Relaxed structures: Al2BAs3

Hydrostatic pressure was applied to Al2BAs3. The atoms and the lattice relaxed at each pressure.

Al2BAs3 (P3m1), relaxed in r2SCAN (VASP):
{"group": "P3m1", "cell": {"a": 3.813, "c": 9.48}, "sites": [["Al", "1b", "1/3", "2/3", 0.9897], ["Al", "1c", "2/3", "1/3", 0.3443], ["As", "1a", 0, 0, 0.8922], ["As", "1b", "1/3", "2/3", 0.2467], ["As", "1c", "2/3", "1/3", 0.6039], ["B", "1a", 0, 0, 0.673]]}

Al2BAs3 (P3m1), relaxed in WC (Quantum ESPRESSO):
{"group": "P3m1", "cell": {"a": 3.803, "c": 9.5}, "sites": [["Al", "1b", "1/3", "2/3", 0.9898], ["Al", "1c", "2/3", "1/3", 0.3456], ["As", "1a", 0, 0, 0.8908], ["As", "1b", "1/3", "2/3", 0.2464], ["As", "1c", "2/3", "1/3", 0.605], ["B", "1a", 0, 0, 0.6723]]}

Al2BAs3 (P3m1), at 1.5 GPa, relaxed in r2SCAN (VASP):
{"group": "P3m1", "cell": {"a": 3.789, "c": 9.438}, "sites": [["Al", "1b", "1/3", "2/3", 0.99], ["Al", "1c", "2/3", "1/3", 0.3448], ["As", "1a", 0, 0, 0.892], ["As", "1b", "1/3", "2/3", 0.2466], ["As", "1c", "2/3", "1/3", 0.604], ["B", "1a", 0, 0, 0.6726]]}

Al2BAs3 (P3m1), at 1.5 GPa, relaxed in PBEsol (VASP):
{"group": "P3m1", "cell": {"a": 3.776, "c": 9.463}, "sites": [["Al", "1b", "1/3", "2/3", 0.9903], ["Al", "1c", "2/3", "1/3", 0.3462], ["As", "1a", 0, 0, 0.8902], ["As", "1b", "1/3", "2/3", 0.2462], ["As", "1c", "2/3", "1/3", 0.6052], ["B", "1a", 0, 0, 0.6719]]}

Al2BAs3 (P3m1), at 1.5 GPa, relaxed in WC (Quantum ESPRESSO):
{"group": "P3m1", "cell": {"a": 3.778, "c": 9.458}, "sites": [["Al", "1b", "1/3", "2/3", 0.9902], ["Al", "1c", "2/3", "1/3", 0.3461], ["As", "1a", 0, 0, 0.8905], ["As", "1b", "1/3", "2/3", 0.2463], ["As", "1c", "2/3", "1/3", 0.6051], ["B", "1a", 0, 0, 0.6719]]}

Al2BAs3 (P3m1), at 3 GPa, relaxed in r2SCAN (VASP):
{"group": "P3m1", "cell": {"a": 3.767, "c": 9.4}, "sites": [["Al", "1b", "1/3", "2/3", 0.9903], ["Al", "1c", "2/3", "1/3", 0.3452], ["As", "1a", 0, 0, 0.8917], ["As", "1b", "1/3", "2/3", 0.2465], ["As", "1c", "2/3", "1/3", 0.6041], ["B", "1a", 0, 0, 0.6722]]}

Al2BAs3 (P3m1), at 3 GPa, relaxed in PBEsol (VASP):
{"group": "P3m1", "cell": {"a": 3.753, "c": 9.424}, "sites": [["Al", "1b", "1/3", "2/3", 0.9906], ["Al", "1c", "2/3", "1/3", 0.3467], ["As", "1a", 0, 0, 0.8899], ["As", "1b", "1/3", "2/3", 0.246], ["As", "1c", "2/3", "1/3", 0.6053], ["B", "1a", 0, 0, 0.6714]]}

Al2BAs3 (P3m1), at 3 GPa, relaxed in WC (Quantum ESPRESSO):
{"group": "P3m1", "cell": {"a": 3.755, "c": 9.419}, "sites": [["Al", "1b", "1/3", "2/3", 0.9905], ["Al", "1c", "2/3", "1/3", 0.3465], ["As", "1a", 0, 0, 0.8902], ["As", "1b", "1/3", "2/3", 0.2461], ["As", "1c", "2/3", "1/3", 0.6052], ["B", "1a", 0, 0, 0.6714]]}

Al2BAs3 (P3m1), at 4.5 GPa, relaxed in r2SCAN (VASP):
{"group": "P3m1", "cell": {"a": 3.746, "c": 9.365}, "sites": [["Al", "1b", "1/3", "2/3", 0.9906], ["Al", "1c", "2/3", "1/3", 0.3455], ["As", "1a", 0, 0, 0.8915], ["As", "1b", "1/3", "2/3", 0.2464], ["As", "1c", "2/3", "1/3", 0.6042], ["B", "1a", 0, 0, 0.6719]]}

Al2BAs3 (P3m1), at 4.5 GPa, relaxed in PBEsol (VASP):
{"group": "P3m1", "cell": {"a": 3.731, "c": 9.389}, "sites": [["Al", "1b", "1/3", "2/3", 0.9909], ["Al", "1c", "2/3", "1/3", 0.3472], ["As", "1a", 0, 0, 0.8896], ["As", "1b", "1/3", "2/3", 0.2459], ["As", "1c", "2/3", "1/3", 0.6054], ["B", "1a", 0, 0, 0.671]]}

Al2BAs3 (P3m1), at 4.5 GPa, relaxed in WC (Quantum ESPRESSO):
{"group": "P3m1", "cell": {"a": 3.733, "c": 9.384}, "sites": [["Al", "1b", "1/3", "2/3", 0.9908], ["Al", "1c", "2/3", "1/3", 0.347], ["As", "1a", 0, 0, 0.8899], ["As", "1b", "1/3", "2/3", 0.246], ["As", "1c", "2/3", "1/3", 0.6052], ["B", "1a", 0, 0, 0.6711]]}
